Relaxed structures: ZrTeS4

Sheets with different numbers of (100) layers were taken from layered ZrTeS4, stacked as in the bulk. Indices refer to the conventional cell of the ordered crystal (P2/m). Each sheet stands free in vacuum, and its atoms and in-plane lattice relaxed.

ZrTeS4 (P2/m), relaxed in HSE06+D3 (VASP):
{"group": "P2/m", "cell": {"a": 5.97, "b": 3.707, "c": 6.528, "beta": 90.48}, "sites": [["S", "2m", 0.2439, 0, 0.3254], ["S", "2n", 0.2385, 0.5, 0.8377], ["Te", "1f", 0, 0.5, 0.5], ["Zr", "1a", 0, 0, 0]]}

ZrTeS4 (P2/m), relaxed in rVV10 (our DFT code):
{"group": "P2/m", "cell": {"a": 5.787, "b": 3.779, "c": 6.656, "beta": 90.46}, "sites": [["S", "2m", 0.2589, 0, 0.3215], ["S", "2n", 0.2512, 0.5, 0.8417], ["Te", "1f", 0, 0.5, 0.5], ["Zr", "1a", 0, 0, 0]]}

ZrTeS4 (P2/m), relaxed in r2SCAN+rVV10 (our DFT code):
{"group": "P2/m", "cell": {"a": 5.85, "b": 3.728, "c": 6.566, "beta": 90.49}, "sites": [["S", "2m", 0.2518, 0, 0.3241], ["S", "2n", 0.2452, 0.5, 0.839], ["Te", "1f", 0, 0.5, 0.5], ["Zr", "1a", 0, 0, 0]]}

ZrTeS4 (P2/m), relaxed in LDA (CP2K):
{"group": "P2/m", "cell": {"a": 5.568, "b": 3.678, "c": 6.497, "beta": 90.31}, "sites": [["S", "2m", 0.2658, 0, 0.3191], ["S", "2n", 0.2581, 0.5, 0.8419], ["Te", "1f", 0, 0.5, 0.5], ["Zr", "1a", 0, 0, 0]]}

A sheet of ZrTeS4 (P2/m), 1 layer, relaxed in HSE06+D3 (VASP):
6
Lattice="3.7091 0 0 0 6.531 0 0 0 15.996" pbc="T T F"
S 0 4.417 6.536
S 1.855 1.073 6.574
Zr 0 0 7.998
Te 1.855 3.265 7.998
S 1.855 5.458 9.422
S 0 2.114 9.461

A sheet of ZrTeS4 (P2/m), 1 layer, relaxed in rVV10 (our DFT code):
6
Lattice="3.7743 0 0 0 6.6456 0 0 0 15.996" pbc="T T F"
S 1.887 1.068 6.549
S 0 4.516 6.495
Zr 0 0 7.998
Te 1.887 3.323 7.998
S 1.887 5.577 9.447
S 0 2.13 9.501

A sheet of ZrTeS4 (P2/m), 1 layer, relaxed in r2SCAN+D3(BJ) (our DFT code):
6
Lattice="3.7276 0 0 0 6.5647 0 0 0 15.996" pbc="T T F"
S 0 4.447 6.522
S 1.864 1.072 6.569
Zr 0 0 7.998
Te 1.864 3.282 7.998
S 1.864 5.493 9.427
S 0 2.118 9.474

A sheet of ZrTeS4 (P2/m), 1 layer, relaxed in r2SCAN+rVV10 (our DFT code):
6
Lattice="3.7266 0 0 0 6.5636 0 0 0 15.996" pbc="T T F"
S 0 4.446 6.521
S 1.863 1.072 6.569
Zr 0 0 7.998
Te 1.863 3.282 7.998
S 1.863 5.492 9.427
S 0 2.118 9.475

A sheet of ZrTeS4 (P2/m), 1 layer, relaxed in LDA (CP2K):
6
Lattice="3.676 0 0 0 6.488 0 0 0 15.996" pbc="T T F"
S 0 4.415 6.517
S 1.838 1.042 6.572
Zr 0 0 7.998
Te 1.838 3.244 7.998
S 1.838 5.446 9.424
S 0 2.073 9.479

A sheet of ZrTeS4 (P2/m), 2 layers, relaxed in HSE06+D3 (VASP):
12
Lattice="3.7078 0 0 0 6.5291 0 0 0 21.7833" pbc="T T F"
S 1.854 1.075 6.45
S 0 4.417 6.411
Te 1.854 3.255 7.866
Zr 0 6.527 7.883
S 0 2.114 9.331
S 1.854 5.46 9.298
S 1.854 1.023 12.485
S 0 4.37 12.452
Te 1.854 3.228 13.917
Zr 0 6.486 13.9
S 1.854 5.408 15.334
S 0 2.066 15.373

A sheet of ZrTeS4 (P2/m), 2 layers, relaxed in rVV10 (our DFT code):
12
Lattice="3.7761 0 0 0 6.649 0 0 0 21.7833" pbc="T T F"
S 1.888 1.057 6.536
S 0 4.508 6.482
Te 1.888 3.296 7.978
Zr 0 6.629 7.992
S 1.888 5.573 9.44
S 0 2.115 9.485
S 1.888 1.029 12.343
S 0 4.487 12.298
Te 1.888 3.306 13.805
Zr 0 6.622 13.791
S 1.888 5.546 15.247
S 0 2.094 15.301

A sheet of ZrTeS4 (P2/m), 2 layers, relaxed in r2SCAN+D3(BJ) (our DFT code):
12
Lattice="3.7261 0 0 0 6.5625 0 0 0 21.7833" pbc="T T F"
S 1.863 1.064 6.535
S 0 4.439 6.487
Te 1.863 3.26 7.955
Zr 0 6.55 7.975
S 0 2.108 9.435
S 1.863 5.486 9.397
S 0 4.408 12.349
S 1.863 1.031 12.386
Te 1.863 3.256 13.828
Zr 0 6.529 13.808
S 1.863 5.453 15.248
S 0 2.078 15.296

A sheet of ZrTeS4 (P2/m), 2 layers, relaxed in r2SCAN+rVV10 (our DFT code):
12
Lattice="3.7269 0 0 0 6.5642 0 0 0 21.7833" pbc="T T F"
S 1.863 1.067 6.526
S 0 4.444 6.477
Te 1.863 3.265 7.946
Zr 0 6.555 7.966
S 0 2.112 9.428
S 1.863 5.49 9.39
S 1.863 1.028 12.393
S 0 4.406 12.355
Te 1.863 3.253 13.838
Zr 0 6.527 13.817
S 0 2.074 15.306
S 1.863 5.451 15.258

A sheet of ZrTeS4 (P2/m), 2 layers, relaxed in LDA (CP2K):
12
Lattice="3.6774 0 0 0 6.4927 0 0 0 21.7833" pbc="T T F"
S 0 4.404 6.632
S 1.839 1.032 6.682
Te 1.839 3.221 8.116
Zr 0 6.473 8.102
S 1.839 5.448 9.545
S 0 2.049 9.593
S 1.839 0.999 12.239
S 0 4.399 12.19
Te 1.839 3.226 13.668
Zr 0 6.467 13.681
S 1.839 5.415 15.102
S 0 2.044 15.151

A sheet of ZrTeS4 (P2/m), 3 layers, relaxed in HSE06+D3 (VASP):
18
Lattice="3.7074 0 0 0 6.528 0 0 0 27.5705" pbc="T T F"
S 1.854 1.077 6.331
S 0 4.417 6.292
Te 1.854 3.255 7.748
Zr 0 6.526 7.764
S 0 2.114 9.213
S 1.854 5.461 9.18
S 0 4.37 12.328
S 1.854 1.026 12.361
Te 1.854 3.218 13.785
Zr 0 6.482 13.785
S 0 2.066 15.243
S 1.854 5.411 15.209
S 1.854 0.975 18.391
S 0 4.322 18.358
Te 1.854 3.181 19.823
Zr 0 6.438 19.806
S 1.854 5.36 21.24
S 0 2.019 21.279

A sheet of ZrTeS4 (P2/m), 3 layers, relaxed in rVV10 (our DFT code):
18
Lattice="3.7773 0 0 0 6.6515 0 0 0 27.5705" pbc="T T F"
S 1.889 1.053 6.542
S 0 4.506 6.487
Te 1.889 3.293 7.982
Zr 0 6.627 7.997
S 1.889 5.571 9.444
S 0 2.111 9.489
S 1.889 1.018 12.331
S 0 4.478 12.286
Te 1.889 3.279 13.785
Zr 0 6.605 13.785
S 1.889 5.54 15.24
S 0 2.08 15.284
S 1.889 0.987 18.126
S 0 4.447 18.082
Te 1.889 3.266 19.588
Zr 0 6.583 19.573
S 1.889 5.505 21.029
S 0 2.053 21.084

A sheet of ZrTeS4 (P2/m), 3 layers, relaxed in r2SCAN+D3(BJ) (our DFT code):
18
Lattice="3.7257 0 0 0 6.5625 0 0 0 27.5705" pbc="T T F"
S 1.863 1.063 6.514
S 0 4.436 6.467
Te 1.863 3.258 7.934
Zr 0 6.548 7.954
S 0 2.106 9.414
S 1.863 5.485 9.376
S 0 4.402 12.315
S 1.863 1.023 12.354
Te 1.863 3.235 13.785
Zr 0 6.516 13.785
S 1.863 5.447 15.217
S 0 2.069 15.255
S 1.863 0.986 18.195
S 0 4.364 18.157
Te 1.863 3.212 19.636
Zr 0 6.485 19.617
S 0 2.034 21.104
S 1.863 5.407 21.057

A sheet of ZrTeS4 (P2/m), 3 layers, relaxed in r2SCAN+rVV10 (our DFT code):
18
Lattice="3.7272 0 0 0 6.565 0 0 0 27.5705" pbc="T T F"
S 0 4.446 6.444
S 1.864 1.069 6.492
Te 1.864 3.267 7.912
Zr 0 6.558 7.933
S 0 2.114 9.394
S 1.864 5.493 9.357
S 0 4.404 12.312
S 1.864 1.023 12.35
Te 1.864 3.236 13.785
Zr 0 6.519 13.785
S 1.864 5.45 15.22
S 0 2.069 15.259
S 1.864 0.98 18.214
S 0 4.359 18.176
Zr 0 6.48 19.638
Te 1.864 3.206 19.659
S 0 2.027 21.127
S 1.864 5.404 21.078

A sheet of ZrTeS4 (P2/m), 3 layers, relaxed in LDA (CP2K):
18
Lattice="3.6775 0 0 0 6.4944 0 0 0 27.5705" pbc="T T F"
S 0 4.398 6.742
S 1.839 1.026 6.792
Te 1.839 3.216 8.225
Zr 0 6.468 8.212
S 0 2.043 9.703
S 1.839 5.443 9.654
S 1.839 0.989 12.347
S 0 4.385 12.305
Te 1.839 3.202 13.785
Zr 0 6.449 13.785
S 1.839 5.415 15.223
S 0 2.019 15.265
S 1.839 0.96 17.916
S 0 4.361 17.868
Te 1.839 3.187 19.345
Zr 0 6.429 19.358
S 0 2.005 20.828
S 1.839 5.377 20.779

A sheet of ZrTeS4 (P2/m), 4 layers, relaxed in HSE06+D3 (VASP):
24
Lattice="3.7072 0 0 0 6.5276 0 0 0 33.3577" pbc="T T F"
S 1.854 1.074 6.209
S 0 4.414 6.17
Te 1.854 3.252 7.626
Zr 0 6.523 7.642
S 0 2.111 9.091
S 1.854 5.458 9.058
S 1.854 1.026 12.245
S 0 4.371 12.212
Te 1.854 3.218 13.668
Zr 0 6.482 13.67
S 0 2.067 15.126
S 1.854 5.411 15.093
S 0 4.323 18.232
S 1.854 0.979 18.264
Te 1.854 3.172 19.689
Zr 0 6.435 19.688
S 0 2.02 21.146
S 1.854 5.364 21.113
S 1.854 0.932 24.3
S 0 4.279 24.267
Te 1.854 3.138 25.732
Zr 0 6.395 25.716
S 1.854 5.317 27.149
S 0 1.976 27.188

A sheet of ZrTeS4 (P2/m), 4 layers, relaxed in rVV10 (our DFT code):
24
Lattice="3.7777 0 0 0 6.6539 0 0 0 33.3577" pbc="T T F"
S 0 4.508 6.504
S 1.889 1.053 6.559
Te 1.889 3.294 7.999
Zr 0 6.629 8.014
S 0 2.112 9.505
S 1.889 5.573 9.461
S 1.889 1.015 12.338
S 0 4.476 12.293
Te 1.889 3.276 13.791
Zr 0 6.603 13.792
S 1.889 5.538 15.246
S 0 2.077 15.289
S 1.889 0.976 18.112
S 0 4.437 18.068
Te 1.889 3.238 19.567
Zr 0 6.564 19.566
S 1.889 5.499 21.02
S 0 2.037 21.064
S 1.889 0.941 23.897
S 0 4.401 23.853
Zr 0 6.538 25.344
Te 1.889 3.22 25.359
S 1.889 5.461 26.799
S 0 2.006 26.854

A sheet of ZrTeS4 (P2/m), 4 layers, relaxed in r2SCAN+D3(BJ) (our DFT code):
24
Lattice="3.7257 0 0 0 6.5636 0 0 0 33.3577" pbc="T T F"
S 1.863 1.061 6.518
S 0 4.436 6.471
Te 1.863 3.257 7.938
Zr 0 6.547 7.958
S 0 2.105 9.417
S 1.863 5.483 9.379
S 1.863 1.021 12.342
S 0 4.399 12.304
Te 1.863 3.231 13.773
Zr 0 6.514 13.774
S 0 2.065 15.243
S 1.863 5.445 15.205
S 0 4.36 18.115
S 1.863 0.98 18.153
Te 1.863 3.194 19.585
Zr 0 6.475 19.584
S 1.863 5.404 21.015
S 0 2.027 21.053
S 0 4.32 23.941
S 1.863 0.942 23.978
Te 1.863 3.168 25.419
Zr 0 6.441 25.4
S 1.863 5.364 26.839
S 0 1.989 26.887

A sheet of ZrTeS4 (P2/m), 4 layers, relaxed in r2SCAN+rVV10 (our DFT code):
24
Lattice="3.7275 0 0 0 6.5653 0 0 0 33.3577" pbc="T T F"
S 0 4.446 6.41
S 1.864 1.068 6.458
Te 1.864 3.267 7.878
Zr 0 6.558 7.899
S 1.864 5.493 9.323
S 0 2.113 9.361
S 1.864 1.024 12.313
S 0 4.403 12.275
Zr 0 6.519 13.747
Te 1.864 3.236 13.751
S 0 2.068 15.224
S 1.864 5.452 15.183
S 0 4.359 18.134
S 1.864 0.975 18.174
Te 1.864 3.191 19.607
Zr 0 6.473 19.611
S 1.864 5.403 21.045
S 0 2.024 21.082
S 1.864 0.934 24.034
S 0 4.314 23.997
Te 1.864 3.16 25.48
Zr 0 6.435 25.459
S 0 1.981 26.948
S 1.864 5.359 26.9
